Relaxed structures: Zn3Si3WO12

In Zn3Si3WO12, one Si atom in 6 was replaced by B or Ga. All runs used one cell of 38 atoms, in which the atoms and the lattice relaxed.

Zn3Si3WO12 (R3), relaxed in HSE06:
{"group": "R3", "cell": {"a": 10.973, "c": 7.41}, "sites": [["O", "9b", 0.0332, 0.4256, 0.1398], ["O", "9b", 0.0503, 0.889, 0.8471], ["O", "9b", 0.1472, 0.1264, 0.4361], ["O", "9b", 0.152, 0.0053, 0.1532], ["Si", "9b", 0.0224, 0.1567, 0.3727], ["W", "3a", 0, 0, 0.9584], ["Zn", "9b", 0.0199, 0.4499, 0.3983]]}

Zn3Si3WO12 (R3), relaxed in PBEsol:
{"group": "R3", "cell": {"a": 10.903, "c": 7.367}, "sites": [["O", "9b", 0.0281, 0.4259, 0.1403], ["O", "9b", 0.0482, 0.8853, 0.8435], ["O", "9b", 0.1505, 0.1271, 0.4389], ["O", "9b", 0.1513, 0.0029, 0.1515], ["Si", "9b", 0.0249, 0.1587, 0.3739], ["W", "3a", 0, 0, 0.9568], ["Zn", "9b", 0.0188, 0.4513, 0.3997]]}

Zn3Si3WO12 (R3), relaxed in r2SCAN:
{"group": "R3", "cell": {"a": 10.876, "c": 7.368}, "sites": [["O", "9b", 0.0281, 0.4259, 0.1398], ["O", "9b", 0.046, 0.8834, 0.8443], ["O", "9b", 0.1499, 0.1261, 0.4378], ["O", "9b", 0.151, 0.0015, 0.1526], ["Si", "9b", 0.0256, 0.1595, 0.3739], ["W", "3a", 0, 0, 0.9566], ["Zn", "9b", 0.0187, 0.4521, 0.3994]]}

Zn3Si3WO12 (R3), relaxed in r2SCAN+rVV10:
{"group": "R3", "cell": {"a": 10.768, "c": 7.337}, "sites": [["O", "9b", 0.0015, 0.1512, 0.1522], ["O", "9b", 0.0237, 0.4259, 0.1392], ["O", "9b", 0.0415, 0.8782, 0.8441], ["O", "9b", 0.1524, 0.1261, 0.4389], ["Si", "9b", 0.0283, 0.1618, 0.3743], ["W", "3a", 0, 0, 0.9564], ["Zn", "9b", 0.0181, 0.4551, 0.3993]]}

B substituting for Si in Zn3Si3WO12 (R3), 1 in 6, spin-polarized, relaxed in HSE06:
38
Lattice="5.4828 -3.2021 4.9284 -5.4419 -3.1175 4.9359 0.0521 -6.3015 -4.9213" pbc="T T T"
Si 1.603 -6.549 -2.225
B -0.962 -7.526 -2.063
Si -0.58 -4.902 -2.136
O 0.506 -7.754 -1.941
O -1.401 -6.229 -1.706
O 0.965 -5.164 -1.667
O 2.927 -7.001 -1.448
O -0.971 -3.54 -1.387
Zn -2.097 -8.257 0.383
Zn 2.943 -7.297 0.491
Zn -0.597 -3.341 0.524
O -0.956 -9.755 1.026
O 3.529 -5.496 1.049
O -2.47 -3.641 1.02
O -3.743 -9.304 1.106
O 4.676 -8.118 1.154
O 1.176 -7.373 1.324
O -0.682 -1.422 1.264
O -1.458 -6.716 1.36
O 0.424 -4.758 1.356
W 0.054 -6.285 2.171
Zn -0.662 -9.629 2.936
Zn -2.466 -3.947 2.939
Zn 3.305 -5.296 2.969
O -1.832 -2.188 3.438
O -0.762 -7.756 3.61
O 1.661 -6.275 3.605
O -0.825 -4.921 3.603
O 0.363 -11.061 3.766
O -4.235 -4.101 3.782
O 4.014 -3.778 3.975
Si -0.945 -7.585 5.236
Si 1.626 -6.512 5.235
Si -0.591 -4.817 5.227
O 0.617 -7.701 5.705
O -1.468 -6.114 5.713
O 0.946 -5.097 5.695
W 0.101 -6.265 9.577

B substituting for Si in Zn3Si3WO12 (R3), 1 in 6, spin-polarized, relaxed in PBEsol:
38
Lattice="5.4647 -3.1642 4.8946 -5.4098 -3.0904 4.8801 0.036 -6.2672 -4.8959" pbc="T T T"
Si 1.604 -6.52 -2.206
B -0.982 -7.474 -2.092
Si -0.565 -4.848 -2.118
O 0.494 -7.728 -1.915
O -1.412 -6.172 -1.699
O 0.988 -5.118 -1.641
O 2.934 -6.999 -1.437
O -0.942 -3.468 -1.376
Zn -2.104 -8.184 0.347
Zn 2.929 -7.264 0.498
Zn -0.59 -3.271 0.532
O -0.924 -9.635 1
O 3.442 -5.446 1.047
O -2.445 -3.686 1
O -3.714 -9.254 1.058
O 4.677 -8.023 1.126
O -0.688 -1.392 1.234
O 1.16 -7.344 1.262
O -1.482 -6.649 1.301
O 0.436 -4.697 1.302
W 0.045 -6.233 2.122
Zn -0.641 -9.544 2.908
Zn -2.459 -3.939 2.916
Zn 3.264 -5.239 2.957
O -1.863 -2.165 3.38
O 1.653 -6.259 3.55
O -0.785 -7.684 3.556
O -0.802 -4.869 3.555
O 0.378 -10.979 3.679
O -4.216 -4.115 3.719
O 3.959 -3.731 3.94
Si -0.966 -7.515 5.193
Si 1.624 -6.49 5.191
Si -0.563 -4.756 5.188
O 0.599 -7.674 5.673
O -1.475 -6.035 5.69
O 0.98 -5.049 5.657
W 0.112 -6.217 9.492

B substituting for Si in Zn3Si3WO12 (R3), 1 in 6, spin-polarized, relaxed in r2SCAN:
38
Lattice="5.4466 -3.1668 4.8969 -5.3969 -3.0846 4.8933 0.0458 -6.2514 -4.8956" pbc="T T T"
Si 1.605 -6.518 -2.205
B -0.987 -7.454 -2.059
Si -0.556 -4.832 -2.117
O 0.487 -7.707 -1.912
O -1.403 -6.148 -1.691
O 0.987 -5.121 -1.649
O 2.93 -6.988 -1.442
O -0.931 -3.46 -1.38
Zn -2.103 -8.164 0.371
Zn 2.92 -7.265 0.494
Zn -0.57 -3.277 0.531
O -0.915 -9.621 1.007
O 3.444 -5.445 1.041
O -2.432 -3.666 1.004
O -3.698 -9.253 1.079
O 4.672 -8.014 1.139
O -0.698 -1.394 1.242
O 1.147 -7.348 1.272
O -1.483 -6.616 1.32
O 0.463 -4.696 1.316
W 0.051 -6.225 2.13
Zn -0.626 -9.53 2.916
Zn -2.454 -3.939 2.92
Zn 3.258 -5.225 2.953
O -1.873 -2.158 3.399
O -0.79 -7.671 3.572
O 1.657 -6.259 3.564
O -0.792 -4.85 3.569
O 0.412 -10.953 3.702
O -4.217 -4.12 3.73
O 3.941 -3.705 3.941
Si -0.966 -7.508 5.201
Si 1.626 -6.484 5.198
Si -0.561 -4.745 5.195
O 0.595 -7.655 5.672
O -1.462 -6.027 5.687
O 0.975 -5.052 5.657
W 0.11 -6.208 9.498

B substituting for Si in Zn3Si3WO12 (R3), 1 in 6, spin-polarized, relaxed in r2SCAN+rVV10:
38
Lattice="5.3999 -3.1332 4.8775 -5.3436 -3.0502 4.8674 0.0433 -6.192 -4.8784" pbc="T T T"
Si 1.6 -6.478 -2.193
B -1.003 -7.377 -2.056
Si -0.533 -4.762 -2.107
O 0.468 -7.653 -1.898
O -1.401 -6.064 -1.679
O 1.006 -5.071 -1.636
O 2.926 -6.96 -1.442
O -0.897 -3.383 -1.382
Zn -2.102 -8.053 0.36
Zn 2.885 -7.23 0.491
Zn -0.534 -3.236 0.526
O -0.883 -9.487 0.992
O 3.368 -5.395 1.031
O -2.388 -3.67 0.99
O -3.656 -9.184 1.064
O 4.656 -7.915 1.13
O -0.713 -1.368 1.236
O 1.116 -7.318 1.256
O -1.497 -6.507 1.309
O 0.509 -4.64 1.306
W 0.052 -6.161 2.113
Zn -0.586 -9.428 2.896
Zn 3.213 -5.142 2.938
Zn -2.444 -3.925 2.904
O -1.902 -2.13 3.373
O -0.803 -7.581 3.547
O 1.648 -6.224 3.54
O -0.761 -4.786 3.549
O 0.464 -10.835 3.674
O -4.198 -4.127 3.711
O 3.871 -3.624 3.932
Si -0.978 -7.429 5.176
Si 1.625 -6.444 5.173
Si -0.536 -4.676 5.173
O 0.581 -7.603 5.65
O 0.997 -5.001 5.635
O -1.456 -5.944 5.67
W 0.116 -6.14 9.453

Ga substituting for Si in Zn3Si3WO12 (R3), 1 in 6, spin-polarized, relaxed in HSE06:
38
Lattice="5.3663 -3.2603 4.9335 -5.5656 -3.3316 5.112 0.0393 -6.364 -4.8754" pbc="T T T"
Si 1.52 -6.691 -2.182
Si -0.703 -4.927 -2.068
O 0.552 -7.988 -1.96
Ga -1.299 -7.67 -2.028
O 0.79 -5.373 -1.572
O -1.765 -6.009 -1.524
O 2.886 -7.005 -1.405
O -0.893 -3.482 -1.383
O -2.291 -8.803 -1.13
Zn 2.891 -7.318 0.518
Zn -0.583 -3.497 0.534
Zn -2.305 -8.553 0.739
O -0.654 -1.515 1.046
O 3.584 -5.519 1.055
O -1.09 -10.037 1.247
O 4.508 -8.283 1.223
O -2.442 -3.712 1.158
O -3.94 -9.601 1.338
O 1.137 -7.474 1.396
O -1.524 -6.953 1.518
O 0.316 -4.926 1.481
W -0.01 -6.462 2.293
Zn 3.227 -5.345 2.981
Zn -2.63 -4.214 3.068
Zn -0.815 -9.893 3.162
O 1.588 -6.418 3.706
O -0.943 -5.105 3.74
O -0.846 -7.995 3.766
O -4.42 -4.349 3.895
O 3.85 -3.769 3.94
O 0.116 -11.378 4.002
Si 1.543 -6.677 5.337
Si -1.025 -7.814 5.394
Si -0.71 -5.02 5.368
O 0.557 -7.881 5.828
O -1.559 -6.338 5.848
O 0.842 -5.276 5.808
W -0.144 -6.549 9.714

Ga substituting for Si in Zn3Si3WO12 (R3), 1 in 6, spin-polarized, relaxed in PBEsol:
38
Lattice="5.351 -3.2125 4.8966 -5.5278 -3.2817 5.0506 0.0293 -6.3248 -4.8639" pbc="T T T"
Si 1.521 -6.664 -2.169
Ga -1.302 -7.6 -2.071
Si -0.677 -4.874 -2.057
O 0.546 -7.961 -1.922
O 0.826 -5.317 -1.555
O -1.766 -5.942 -1.51
O 2.9 -7.002 -1.404
O -0.852 -3.408 -1.392
O -2.342 -8.715 -1.179
Zn 2.877 -7.286 0.516
Zn -0.564 -3.418 0.522
Zn -2.299 -8.442 0.682
O 3.498 -5.469 1.038
O -0.676 -1.479 0.993
O -2.41 -3.733 1.133
O -1.052 -9.886 1.196
O 4.523 -8.191 1.184
O -3.902 -9.534 1.275
O 1.126 -7.435 1.337
O -1.545 -6.857 1.449
O 0.343 -4.845 1.418
W -0.013 -6.389 2.237
Zn 3.187 -5.288 2.955
Zn -2.605 -4.181 3.036
Zn -0.792 -9.771 3.108
O 1.593 -6.368 3.644
O -0.859 -7.891 3.695
O -0.912 -5.027 3.681
O -4.382 -4.339 3.821
O 0.132 -11.26 3.889
O 3.803 -3.718 3.894
Si -1.038 -7.719 5.336
Si 1.549 -6.626 5.286
Si -0.679 -4.932 5.32
O 0.547 -7.829 5.779
O -1.561 -6.236 5.812
O 0.878 -5.202 5.766
W -0.112 -6.473 9.623

Ga substituting for Si in Zn3Si3WO12 (R3), 1 in 6, spin-polarized, relaxed in r2SCAN:
38
Lattice="5.3304 -3.2217 4.901 -5.5156 -3.2927 5.0642 0.0324 -6.3096 -4.85" pbc="T T T"
Si 1.517 -6.659 -2.162
Ga -1.316 -7.597 -2.037
Si -0.682 -4.863 -2.047
O 0.533 -7.944 -1.922
O 0.81 -5.325 -1.553
O -1.763 -5.932 -1.507
O 2.888 -6.988 -1.4
O -0.858 -3.409 -1.379
O -2.326 -8.722 -1.144
Zn 2.861 -7.282 0.52
Zn -0.546 -3.431 0.534
Zn -2.3 -8.439 0.719
O 3.497 -5.463 1.044
O -0.686 -1.484 1.014
O -2.398 -3.733 1.142
O -1.042 -9.883 1.221
O 4.502 -8.182 1.208
O -3.892 -9.543 1.305
O 1.106 -7.45 1.349
O 0.37 -4.854 1.443
O -1.554 -6.832 1.474
W -0.013 -6.392 2.252
Zn 3.172 -5.281 2.963
Zn -2.607 -4.201 3.044
Zn -0.783 -9.773 3.135
O -0.874 -7.891 3.721
O 1.59 -6.386 3.664
O -0.904 -5.026 3.704
O -4.39 -4.357 3.833
O 0.15 -11.256 3.929
O 3.781 -3.702 3.9
Si 1.55 -6.638 5.299
Si -0.673 -4.936 5.334
Si -1.042 -7.724 5.356
O 0.541 -7.828 5.785
O -1.547 -6.238 5.823
O 0.877 -5.221 5.773
W -0.128 -6.483 9.628

Ga substituting for Si in Zn3Si3WO12 (R3), 1 in 6, spin-polarized, relaxed in r2SCAN+rVV10:
38
Lattice="5.2781 -3.1965 4.8822 -5.4604 -3.2665 5.0439 0.0319 -6.2499 -4.8244" pbc="T T T"
Si 1.506 -6.625 -2.148
Ga -1.34 -7.529 -2.035
Si -0.67 -4.805 -2.031
O 0.511 -7.901 -1.909
O -1.772 -5.861 -1.499
O 0.813 -5.287 -1.528
O 2.878 -6.962 -1.396
O -0.831 -3.348 -1.372
Zn 2.818 -7.245 0.52
Zn -0.497 -3.395 0.536
Zn -2.288 -8.334 0.72
O 3.423 -5.413 1.037
O -0.705 -1.461 1.002
O -2.345 -3.739 1.139
O -1 -9.75 1.22
O 4.476 -8.099 1.207
O -3.847 -9.48 1.302
O 1.07 -7.429 1.341
O 0.423 -4.805 1.446
O -1.573 -6.721 1.472
W -0.013 -6.335 2.247
Zn 3.121 -5.215 2.953
Zn -2.587 -4.202 3.034
Zn -0.749 -9.675 3.131
O -0.888 -7.8 3.707
O 1.581 -6.359 3.65
O -0.871 -4.971 3.695
O -2.368 -2.405 3.69
O -4.366 -4.361 3.813
O 0.186 -11.149 3.913
O 3.708 -3.634 3.885
Si -1.052 -7.649 5.343
Si 1.553 -6.607 5.284
Si -0.642 -4.872 5.323
O 0.529 -7.784 5.771
O -1.536 -6.16 5.82
O 0.904 -5.177 5.762
W -0.126 -6.431 9.585
